Relaxed structures: MgGeO3

A uniaxial stress strained MgGeO3 along [001]. Positive strain is tensile. The atoms and the rest of the lattice relaxed, so that the only stress is the imposed one.

MgGeO3 (C2/c), +1.2% uniaxial strain along [001], relaxed in PBEsol (VASP) (doubtful):
{"group": "C2/c", "cell": {"a": 9.591, "b": 8.902, "c": 5.234, "beta": 100.9}, "sites": [["Ge", "8f", 0.1995, 0.4052, 0.7893], ["Mg", "4e", 0, 0.0925, 0.75], ["Mg", "4e", 0, 0.2698, 0.25], ["O", "8f", 0.115, 0.0903, 0.1299], ["O", "8f", 0.1169, 0.256, 0.6163], ["O", "8f", 0.1386, 0.4293, 0.0962]]}

MgGeO3 (C2/c), +2.4% uniaxial strain along [001], relaxed in PBEsol (VASP) (doubtful):
{"group": "C2/c", "cell": {"a": 9.577, "b": 8.871, "c": 5.296, "beta": 101.08}, "sites": [["Ge", "8f", 0.1992, 0.4058, 0.7885], ["Mg", "4e", 0, 0.0927, 0.75], ["Mg", "4e", 0, 0.269, 0.25], ["O", "8f", 0.1149, 0.09, 0.1293], ["O", "8f", 0.1165, 0.2562, 0.6157], ["O", "8f", 0.1389, 0.4291, 0.0934]]}

MgGeO3 (C2/c), +3.6% uniaxial strain along [001], relaxed in PBEsol (VASP) (doubtful):
{"group": "C2/c", "cell": {"a": 9.565, "b": 8.844, "c": 5.359, "beta": 101.29}, "sites": [["Ge", "8f", 0.199, 0.4064, 0.7877], ["Mg", "4e", 0, 0.093, 0.75], ["Mg", "4e", 0, 0.2683, 0.25], ["O", "8f", 0.1147, 0.0898, 0.1289], ["O", "8f", 0.1162, 0.2565, 0.6153], ["O", "8f", 0.1393, 0.429, 0.0905]]}

MgGeO3 (C2/c), +3.6% uniaxial strain along [001], other dimensions held, relaxed in PBEsol (VASP) (doubtful):
{"group": "C2/c", "cell": {"a": 9.616, "b": 8.935, "c": 5.359, "beta": 101.08}, "sites": [["Ge", "8f", 0.1993, 0.4065, 0.7872], ["Mg", "4e", 0, 0.0937, 0.75], ["Mg", "4e", 0, 0.2683, 0.25], ["O", "8f", 0.1149, 0.0901, 0.13], ["O", "8f", 0.1158, 0.2579, 0.616], ["O", "8f", 0.1401, 0.4299, 0.0908]]}
